Relaxed structures: TaTi2Si3

Films of TaTi2Si3 with (100) faces were cut to different thicknesses. Each has the bulk's composition, and bare surfaces. Indices refer to the conventional cell of the ordered crystal (P2/m). The in-plane lattice was held at the bulk's, and all atoms relaxed.

TaTi2Si3 (P2/m), relaxed in r2SCAN:
{"group": "P2/m", "cell": {"a": 2.852, "b": 3.761, "c": 8.394, "beta": 97.07}, "sites": [["Si", "1f", 0, 0.5, 0.5], ["Si", "2n", 0.3053, 0.5, 0.8235], ["Ta", "1a", 0, 0, 0], ["Ti", "2m", 0.3482, 0, 0.334]]}

TaTi2Si3 (P2/m), relaxed in PBEsol:
{"group": "P2/m", "cell": {"a": 2.829, "b": 3.756, "c": 8.335, "beta": 97.23}, "sites": [["Si", "1f", 0, 0.5, 0.5], ["Si", "2n", 0.3066, 0.5, 0.8232], ["Ta", "1a", 0, 0, 0], ["Ti", "2m", 0.3478, 0, 0.3343]]}

TaTi2Si3 (P2/m), relaxed in r2SCAN+SOC:
{"group": "P2/m", "cell": {"a": 2.852, "b": 3.759, "c": 8.395, "beta": 97.1}, "sites": [["Si", "1f", 0, 0.5, 0.5], ["Si", "2n", 0.306, 0.5, 0.8237], ["Ta", "1a", 0, 0, 0], ["Ti", "2m", 0.3481, 0, 0.334]]}

The (100) surface of TaTi2Si3 (P2/m), 5.6 Å film, relaxed in r2SCAN:
12
Lattice="3.7632 0 0 0 8.3912 0 0 0 17.7571" pbc="T T F"
Ti 0 0.239 6.709
Si 1.882 4.193 6.946
Si 1.882 1.67 7.519
Ta 0 5.903 7.561
Si 1.882 7.538 8.321
Ti 0 3.231 8.436
Ti 0 0.647 9.321
Si 1.882 4.731 9.436
Si 1.882 2.208 10.239
Ta 0 6.367 10.197
Si 1.882 8.076 10.811
Ti 0 3.639 11.048

The (100) surface of TaTi2Si3 (P2/m), 5.6 Å film, relaxed in PBEsol:
12
Lattice="3.7565 0 0 0 8.3351 0 0 0 17.7571" pbc="T T F"
Ti 0 0.243 6.727
Si 1.878 4.18 6.939
Si 1.878 1.662 7.531
Ta 0 5.878 7.567
Si 1.878 7.497 8.322
Ti 0 3.217 8.413
Ti 0 0.635 9.344
Si 1.878 4.69 9.435
Si 1.878 2.19 10.226
Ta 0 6.309 10.19
Si 1.878 8.007 10.818
Ti 0 3.609 11.03

The (100) surface of TaTi2Si3 (P2/m), 5.6 Å film, relaxed in r2SCAN+SOC:
12
Lattice="3.7592 0 0 0 8.3948 0 0 0 17.7571" pbc="T T F"
Ti 0 0.237 6.708
Si 1.88 4.195 6.945
Si 1.88 1.67 7.518
Ta 0 5.903 7.558
Si 1.88 7.538 8.323
Ti 0 3.231 8.435
Ti 0 0.648 9.323
Si 1.88 4.737 9.434
Si 1.88 2.21 10.239
Ta 0 6.371 10.199
Si 1.88 8.079 10.812
Ti 0 3.643 11.049

The (100) surface of TaTi2Si3 (P2/m), 8.4 Å film, relaxed in r2SCAN:
18
Lattice="3.7632 0 0 0 8.3912 0 0 0 20.563" pbc="T T F"
Ti 0 0.287 6.601
Si 1.882 4.241 6.982
Si 1.882 1.688 7.543
Ta 0 5.995 7.457
Si 1.882 7.525 8.296
Ti 0 3.327 8.455
Ti 0 0.626 9.245
Si 1.882 4.7 9.534
Si 1.882 2.118 10.281
Ta 0 6.314 10.281
Si 1.882 7.928 11.029
Ti 0 3.611 11.318
Ti 0 0.91 12.108
Si 1.882 5.103 12.267
Si 1.882 2.548 13.02
Ta 0 6.633 13.106
Si 1.882 8.387 13.581
Ti 0 3.95 13.962

The (100) surface of TaTi2Si3 (P2/m), 8.4 Å film, relaxed in PBEsol:
18
Lattice="3.7565 0 0 0 8.3351 0 0 0 20.563" pbc="T T F"
Ti 0 0.28 6.63
Si 1.878 4.213 6.979
Ta 0 5.953 7.475
Si 1.878 1.677 7.564
Si 1.878 7.471 8.318
Ti 0 3.306 8.457
Ti 0 0.622 9.256
Si 1.878 4.669 9.532
Si 1.878 2.104 10.281
Ta 0 6.272 10.281
Si 1.878 7.874 11.031
Ti 0 3.586 11.307
Ti 0 0.903 12.106
Si 1.878 5.073 12.245
Si 1.878 2.532 12.999
Ta 0 6.591 13.088
Si 1.878 8.331 13.584
Ti 0 3.929 13.933

The (100) surface of TaTi2Si3 (P2/m), 8.4 Å film, relaxed in r2SCAN+SOC:
18
Lattice="3.7592 0 0 0 8.3948 0 0 0 20.563" pbc="T T F"
Ti 0 0.284 6.602
Si 1.88 4.242 6.98
Si 1.88 1.685 7.543
Ta 0 5.993 7.459
Si 1.88 7.53 8.292
Ti 0 3.321 8.451
Ti 0 0.624 9.25
Si 1.88 4.704 9.526
Si 1.88 2.119 10.281
Ta 0 6.317 10.281
Si 1.88 7.93 11.037
Ti 0 3.615 11.312
Ti 0 0.917 12.112
Si 1.88 5.103 12.271
Si 1.88 2.553 13.02
Ta 0 6.64 13.104
Si 1.88 8.392 13.583
Ti 0 3.954 13.961

The (100) surface of TaTi2Si3 (P2/m), 11.2 Å film, relaxed in r2SCAN:
24
Lattice="3.7632 0 0 0 8.3912 0 0 0 23.3688" pbc="T T F"
Ti 0 0.266 6.652
Si 1.882 4.222 6.97
Ta 0 5.956 7.5
Si 1.882 1.661 7.553
Si 1.882 7.53 8.312
Ti 0 3.272 8.409
Ti 0 0.629 9.285
Si 1.882 4.703 9.467
Ta 0 6.337 10.221
Si 1.882 2.117 10.316
Si 1.882 7.936 11.083
Ti 0 3.641 11.244
Ti 0 0.955 12.125
Si 1.882 5.051 12.286
Si 1.882 2.479 13.053
Ta 0 6.65 13.147
Si 1.882 8.284 13.902
Ti 0 3.967 14.084
Ti 0 1.323 14.96
Si 1.882 5.457 15.057
Si 1.882 2.935 15.816
Ta 0 7.031 15.869
Si 1.882 0.374 16.399
Ti 0 4.33 16.717

The (100) surface of TaTi2Si3 (P2/m), 11.2 Å film, relaxed in PBEsol:
24
Lattice="3.7565 0 0 0 8.3351 0 0 0 23.3688" pbc="T T F"
Ti 0 0.262 6.694
Si 1.878 4.194 6.982
Ta 0 5.917 7.526
Si 1.878 1.653 7.585
Si 1.878 7.473 8.345
Ti 0 3.259 8.426
Ti 0 0.623 9.301
Si 1.878 4.666 9.488
Ta 0 6.288 10.235
Si 1.878 2.103 10.322
Si 1.878 7.875 11.101
Ti 0 3.613 11.249
Ti 0 0.952 12.12
Si 1.878 5.025 12.268
Si 1.878 2.462 13.047
Ta 0 6.612 13.134
Si 1.878 8.234 13.881
Ti 0 3.942 14.068
Ti 0 1.306 14.943
Si 1.878 5.428 15.024
Si 1.878 2.912 15.783
Ta 0 6.983 15.843
Si 1.878 0.371 16.387
Ti 0 4.303 16.675

The (100) surface of TaTi2Si3 (P2/m), 11.2 Å film, relaxed in r2SCAN+SOC:
24
Lattice="3.7592 0 0 0 8.3948 0 0 0 23.3688" pbc="T T F"
Ti 0 0.263 6.65
Si 1.88 4.224 6.967
Ta 0 5.956 7.497
Si 1.88 1.659 7.552
Si 1.88 7.531 8.313
Ti 0 3.272 8.406
Ti 0 0.629 9.286
Si 1.88 4.707 9.463
Ta 0 6.339 10.223
Si 1.88 2.118 10.315
Si 1.88 7.938 11.085
Ti 0 3.643 11.242
Ti 0 0.955 12.126
Si 1.88 5.055 12.284
Si 1.88 2.48 13.054
Ta 0 6.653 13.146
Si 1.88 8.286 13.905
Ti 0 3.969 14.083
Ti 0 1.325 14.962
Si 1.88 5.461 15.056
Si 1.88 2.939 15.817
Ta 0 7.036 15.872
Si 1.88 0.374 16.401
Ti 0 4.335 16.718
